Crystal record: Cd2PbHg3S3Se3 (P31m)

Cd2PbHg3S3Se3 was derived from CdHgSSe (P3m1; itself made from Cd2SSe by substitution) by replacing 33.3% of the Cd by Pb in an ordered pattern.

We optimised the atoms and lattice with plane-wave LDA in GPAW, keeping the symmetry. We then ran the hybrid HSE06 (VASP) on the result. For comparison we relaxed it with the machine-learned potential PET-OMat-S.

Computing times, on virtual CPUs of a shared server
Method | k-points | One run
LDA (GPAW) | 4×4×4 | 2.1 min on 4 CPUs
r2SCAN (VASP) | 4×4×4 | not given
HSE06 (VASP) | 2×2×2 | not given
PET-OMat-S | n/a | under 1 s on 1 CPU
One run is the wall time to compute the 12-atom cell from scratch, at fixed geometry with those k-points, plus any analysis of its bands, orbitals and charges, which differs between methods.

Spin-orbit coupling is left out of the properties listed below, though the crystal holds Hg and Pb. The formation energy's elemental references include the S8 molecule.

The crystal is trigonal (P31m). Its primitive cell in POSCAR format:
Cd2PbHg3S3Se3
1.0
0 0 -6.8032
6.4486 -3.7231 0
-6.4486 -3.7231 0
S Se Pb Cd Hg
3 3 1 2 3
Direct
0.8786 0.3333 0.6322
0.8786 0.7011 0.3678
0.8786 0.9656 0
0.3972 0.3333 0
0.3727 0.6667 0.6667
0.3727 0 0.3333
0.9718 0.3333 0
0.9894 0.6667 0.6667
0.9894 0 0.3333
0.509 0.3333 0.6593
0.509 0.674 0.3407
0.509 0.9927 0

At 0 K, PET-OMat-S finds no imaginary vibration at the zone centre. Its LDA energy of mixing from CdHgSSe and PbHgSSe in the P3m1 structure is −8 meV/atom.

Band gap (eV): LDA gives 0.32, HSE06 gives 1.19
Formation energy (eV/atom): LDA gives −0.377, PET-OMat-S gives −0.360
Volume per atom (Å³): LDA gives 27.22, PET-OMat-S gives 29.99
Bulk modulus (GPa): PET-OMat-S gives 43

In LDA the gap is direct in this ordered cell.